Relaxed structures: SrCuAl2

In SrCuAl2, one Sr atom in 8 was replaced by Ca, Zr or Eu. All runs used one cell of 32 atoms, in which the atoms and the lattice relaxed.

SrCuAl2 (R-3m), relaxed in PBEsol (our DFT code):
{"group": "R-3m", "cell": {"a": 4.225, "c": 17.354}, "sites": [["Al", "6c", 0, 0, 0.2001], ["Cu", "3b", 0, 0, 0.5], ["Sr", "3a", 0, 0, 0]]}

SrCuAl2 (R-3m), relaxed in r2SCAN (our DFT code):
{"group": "R-3m", "cell": {"a": 4.253, "c": 17.634}, "sites": [["Al", "6c", 0, 0, 0.1986], ["Cu", "3b", 0, 0, 0.5], ["Sr", "3a", 0, 0, 0]]}

SrCuAl2 (R-3m), relaxed in HSE06 (our DFT code):
{"group": "R-3m", "cell": {"a": 4.286, "c": 17.668}, "sites": [["Al", "6c", 0, 0, 0.1986], ["Cu", "3b", 0, 0, 0.5], ["Sr", "3a", 0, 0, 0]]}

SrCuAl2 (R-3m), relaxed in HISS (our DFT code):
{"group": "R-3m", "cell": {"a": 4.282, "c": 17.693}, "sites": [["Al", "6c", 0, 0, 0.198], ["Cu", "3b", 0, 0, 0.5], ["Sr", "3a", 0, 0, 0]]}

SrCuAl2 (R-3m), relaxed in LDA (SIESTA):
{"group": "R-3m", "cell": {"a": 4.181, "c": 16.994}, "sites": [["Al", "6c", 0, 0, 0.2016], ["Cu", "3b", 0, 0, 0.5], ["Sr", "3a", 0, 0, 0]]}

Ca substituting for Sr in SrCuAl2 (R-3m), 1 in 8, relaxed in PBEsol (our DFT code):
{"group": "R-3m", "cell": {"a": 8.436, "c": 34.473}, "sites": [["Al", "6c", 0, 0, 0.0992], ["Al", "6c", 0, 0, 0.4002], ["Al", "18h", 0.0022, 0.5011, 0.9003], ["Al", "18h", 0.0028, 0.5014, 0.6013], ["Ca", "3a", 0, 0, 0], ["Cu", "6c", 0, 0, 0.2531], ["Cu", "18h", 0.0001, 0.5, 0.2502], ["Sr", "3b", 0, 0, 0.5], ["Sr", "9d", 0, 0.5, 0.5], ["Sr", "9e", 0, 0.5, 0]]}

Ca substituting for Sr in SrCuAl2 (R-3m), 1 in 8, relaxed in r2SCAN (our DFT code):
{"group": "R-3m", "cell": {"a": 8.492, "c": 35.001}, "sites": [["Al", "6c", 0, 0, 0.0982], ["Al", "6c", 0, 0, 0.4011], ["Al", "18h", 0.0019, 0.501, 0.9009], ["Al", "18h", 0.0023, 0.5012, 0.6005], ["Ca", "3a", 0, 0, 0], ["Cu", "6c", 0, 0, 0.2526], ["Cu", "18h", 0.0001, 0.5, 0.2503], ["Sr", "3b", 0, 0, 0.5], ["Sr", "9d", 0, 0.5, 0.5], ["Sr", "9e", 0, 0.5, 0]]}

Ca substituting for Sr in SrCuAl2 (R-3m), 1 in 8, relaxed in HSE06 (our DFT code):
{"group": "R-3m", "cell": {"a": 8.557, "c": 35.09}, "sites": [["Al", "6c", 0, 0, 0.0978], ["Al", "6c", 0, 0, 0.4011], ["Al", "18h", 0.0018, 0.5009, 0.9008], ["Al", "18h", 0.0019, 0.501, 0.6006], ["Ca", "3a", 0, 0, 0], ["Cu", "6c", 0, 0, 0.2526], ["Cu", "18h", 0.0001, 0.5001, 0.2504], ["Sr", "3b", 0, 0, 0.5], ["Sr", "9d", 0, 0.5, 0.5], ["Sr", "9e", 0, 0.5, 0]]}

Ca substituting for Sr in SrCuAl2 (R-3m), 1 in 8, relaxed in HISS (our DFT code):
{"group": "R-3m", "cell": {"a": 8.552, "c": 35.11}, "sites": [["Al", "6c", 0, 0, 0.0973], ["Al", "6c", 0, 0, 0.4015], ["Al", "18h", 0.0016, 0.5008, 0.6002], ["Al", "18h", 0.0016, 0.5008, 0.9011], ["Ca", "3a", 0, 0, 0], ["Cu", "6c", 0, 0, 0.2525], ["Cu", "18h", 0.0001, 0.5001, 0.2504], ["Sr", "3b", 0, 0, 0.5], ["Sr", "9d", 0, 0.5, 0.5], ["Sr", "9e", 0, 0.5, 0]]}

Zr substituting for Sr in SrCuAl2 (R-3m), 1 in 8, relaxed in PBEsol (our DFT code):
{"group": "R-3m", "cell": {"a": 8.379, "c": 33.722}, "sites": [["Al", "6c", 0, 0, 0.0982], ["Al", "6c", 0, 0, 0.4011], ["Al", "18h", 0.0098, 0.5049, 0.9018], ["Al", "18h", 0.0159, 0.508, 0.6073], ["Cu", "6c", 0, 0, 0.2594], ["Cu", "18h", 0.0009, 0.5005, 0.2509], ["Sr", "3b", 0, 0, 0.5], ["Sr", "9d", 0, 0.5, 0.5], ["Sr", "9e", 0, 0.5, 0], ["Zr", "3a", 0, 0, 0]]}

Zr substituting for Sr in SrCuAl2 (R-3m), 1 in 8, relaxed in r2SCAN (our DFT code):
{"group": "R-3m", "cell": {"a": 8.434, "c": 34.28}, "sites": [["Al", "6c", 0, 0, 0.0971], ["Al", "6c", 0, 0, 0.4025], ["Al", "18h", 0.0091, 0.5046, 0.9024], ["Al", "18h", 0.0155, 0.5078, 0.6063], ["Cu", "6c", 0, 0, 0.2582], ["Cu", "18h", 0.0012, 0.5006, 0.2503], ["Sr", "3b", 0, 0, 0.5], ["Sr", "9d", 0, 0.5, 0.5], ["Sr", "9e", 0, 0.5, 0], ["Zr", "3a", 0, 0, 0]]}

Zr substituting for Sr in SrCuAl2 (R-3m), 1 in 8, relaxed in HSE06 (our DFT code):
{"group": "R-3m", "cell": {"a": 8.498, "c": 34.28}, "sites": [["Al", "6c", 0, 0, 0.0964], ["Al", "6c", 0, 0, 0.4026], ["Al", "18h", 0.0093, 0.5046, 0.9024], ["Al", "18h", 0.0163, 0.5081, 0.607], ["Cu", "6c", 0, 0, 0.2585], ["Cu", "18h", 0.0012, 0.5006, 0.2507], ["Sr", "3b", 0, 0, 0.5], ["Sr", "9d", 0, 0.5, 0.5], ["Sr", "9e", 0, 0.5, 0], ["Zr", "3a", 0, 0, 0]]}

Zr substituting for Sr in SrCuAl2 (R-3m), 1 in 8, relaxed in HISS (our DFT code):
{"group": "R-3m", "cell": {"a": 8.49, "c": 34.303}, "sites": [["Al", "6c", 0, 0, 0.096], ["Al", "6c", 0, 0, 0.4031], ["Al", "18h", 0.0093, 0.5047, 0.9027], ["Al", "18h", 0.016, 0.508, 0.6067], ["Cu", "6c", 0, 0, 0.2583], ["Cu", "18h", 0.0012, 0.5006, 0.2506], ["Sr", "3b", 0, 0, 0.5], ["Sr", "9d", 0, 0.5, 0.5], ["Sr", "9e", 0, 0.5, 0], ["Zr", "3a", 0, 0, 0]]}

Zr substituting for Sr in SrCuAl2 (R-3m), 1 in 8, relaxed in LDA (SIESTA):
{"group": "R-3m", "cell": {"a": 8.303, "c": 33.038}, "sites": [["Al", "6c", 0, 0, 0.0989], ["Al", "6c", 0, 0, 0.4001], ["Al", "18h", 0.0092, 0.5046, 0.901], ["Al", "18h", 0.0153, 0.5077, 0.6076], ["Cu", "6c", 0, 0, 0.2589], ["Cu", "18h", 0.0008, 0.5004, 0.2506], ["Sr", "3b", 0, 0, 0.5], ["Sr", "9d", 0, 0.5, 0.5], ["Sr", "9e", 0, 0.5, 0], ["Zr", "3a", 0, 0, 0]]}

Eu substituting for Sr in SrCuAl2 (R-3m), 1 in 8, spin-polarized, relaxed in PBEsol (our DFT code):
{"group": "R-3m", "cell": {"a": 8.432, "c": 34.472}, "sites": [["Al", "6c", 0, 0, 0.0996], ["Al", "6c", 0, 0, 0.4002], ["Al", "18h", 0.0019, 0.5009, 0.9004], ["Al", "18h", 0.0029, 0.5014, 0.6016], ["Cu", "6c", 0, 0, 0.252], ["Cu", "18h", 0.0003, 0.5001, 0.2503], ["Eu", "3a", 0, 0, 0], ["Sr", "3b", 0, 0, 0.5], ["Sr", "9d", 0, 0.5, 0.5], ["Sr", "9e", 0, 0.5, 0]]}

Eu substituting for Sr in SrCuAl2 (R-3m), 1 in 8, spin-polarized, relaxed in r2SCAN (our DFT code) (doubtful):
{"group": "R-3m", "cell": {"a": 8.483, "c": 34.991}, "sites": [["Al", "6c", 0, 0, 0.0989], ["Al", "6c", 0, 0, 0.401], ["Al", "18h", 0.0019, 0.5009, 0.9011], ["Al", "18h", 0.0032, 0.5016, 0.6004], ["Cu", "6c", 0, 0, 0.2522], ["Cu", "18h", 0.0004, 0.5002, 0.2498], ["Eu", "3a", 0, 0, 0], ["Sr", "3b", 0, 0, 0.5], ["Sr", "9d", 0, 0.5, 0.5], ["Sr", "9e", 0, 0.5, 0]]}

Eu substituting for Sr in SrCuAl2 (R-3m), 1 in 8, spin-polarized, relaxed in HSE06 (our DFT code):
{"group": "R-3m", "cell": {"a": 8.562, "c": 35.246}, "sites": [["Al", "6c", 0, 0, 0.0987], ["Al", "6c", 0, 0, 0.4007], ["Al", "18h", 0.0003, 0.5001, 0.9009], ["Al", "18h", 0.001, 0.5005, 0.5997], ["Cu", "6c", 0, 0, 0.2506], ["Cu", "18h", 0.0002, 0.5001, 0.25], ["Eu", "3a", 0, 0, 0], ["Sr", "3b", 0, 0, 0.5], ["Sr", "9d", 0, 0.5, 0.5], ["Sr", "9e", 0, 0.5, 0]]}

Eu substituting for Sr in SrCuAl2 (R-3m), 1 in 8, spin-polarized, relaxed in HISS (our DFT code) (doubtful):
{"group": "R-3m", "cell": {"a": 8.548, "c": 35.245}, "sites": [["Al", "6c", 0, 0, 0.0986], ["Al", "6c", 0, 0, 0.4011], ["Al", "18h", 0.0009, 0.5004, 0.9011], ["Al", "18h", 0.0017, 0.5008, 0.5996], ["Cu", "6c", 0, 0, 0.2512], ["Cu", "18h", 0.0002, 0.5001, 0.2498], ["Eu", "3a", 0, 0, 0], ["Sr", "3b", 0, 0, 0.5], ["Sr", "9d", 0, 0.5, 0.5], ["Sr", "9e", 0, 0.5, 0]]}
